Relaxed structures: WRe

The amount of Mn in WRe was varied, by putting it in place of one W atom in cells of 32, 16 and 8 atoms. In each cell the atoms and the lattice relaxed.

WRe (Cmmm), relaxed in PBEsol (VASP):
{"group": "Cmmm", "cell": {"a": 3.115, "b": 4.435, "c": 4.395}, "sites": [["Re", "2c", 0, 0.5, 0.5], ["W", "2a", 0, 0, 0]]}

WRe (Cmmm), relaxed in r2SCAN (GPAW):
{"group": "Cmmm", "cell": {"a": 3.131, "b": 4.447, "c": 4.413}, "sites": [["Re", "2c", 0, 0.5, 0.5], ["W", "2a", 0, 0, 0]]}

Mn substituting for W in WRe (Cmmm), 6.25% Mn, spin-polarized, relaxed in PBEsol (VASP):
{"group": "Immm", "cell": {"a": 8.787, "b": 8.84, "c": 12.425}, "sites": [["Mn", "2a", 0, 0, 0], ["Re", "8k", 0.25, 0.25, 0.25], ["Re", "8m", 0.2482, 0, 0.377], ["Re", "8m", 0.2494, 0, 0.1246], ["Re", "8n", 0.2477, 0.2445, 0], ["W", "2b", 0, 0.5, 0.5], ["W", "2c", 0, 0, 0.5], ["W", "2d", 0, 0.5, 0], ["W", "4i", 0, 0, 0.2474], ["W", "4j", 0, 0.5, 0.2502], ["W", "8l", 0, 0.2487, 0.3752], ["W", "8l", 0, 0.2491, 0.1242]]}

Mn substituting for W in WRe (Cmmm), 12.5% Mn, spin-polarized, relaxed in PBEsol (VASP):
{"group": "Fmmm", "cell": {"a": 8.777, "b": 8.818, "c": 12.372}, "sites": [["Mn", "4a", 0, 0, 0], ["Re", "8e", 0.25, 0.25, 0], ["Re", "8f", 0.25, 0.25, 0.25], ["Re", "16n", 0.2493, 0, 0.1227], ["W", "4b", 0, 0, 0.5], ["W", "8i", 0, 0, 0.2485], ["W", "16m", 0, 0.2483, 0.1239]]}

Mn substituting for W in WRe (Cmmm), 25% Mn, spin-polarized, relaxed in PBEsol (VASP):
8
Lattice="-3.0739 0 -4.3738 3.0739 0 -4.3738 -3.0739 -4.3851 0" pbc="T T T"
W -1.537 -2.193 -4.374
W 0 0 -4.374
Re -3.074 -2.193 -2.187
Re 0 -2.193 -2.187
Re -1.537 0 -2.187
Re 1.537 0 -2.187
W -1.537 -2.193 0
Mn 0 0 0

Mn substituting for W in WRe (Cmmm), 25% Mn, spin-polarized, relaxed in r2SCAN (GPAW):
8
Lattice="-3.0937 0 -4.3933 3.0937 0 -4.3933 -3.0937 -4.4221 0" pbc="T T T"
W -1.547 -2.211 -4.393
W 0 0 -4.393
Re -3.094 -2.211 -2.197
Re 0 -2.211 -2.197
Re -1.547 0 -2.197
Re 1.547 0 -2.197
W -1.547 -2.211 0
Mn 0 0 0
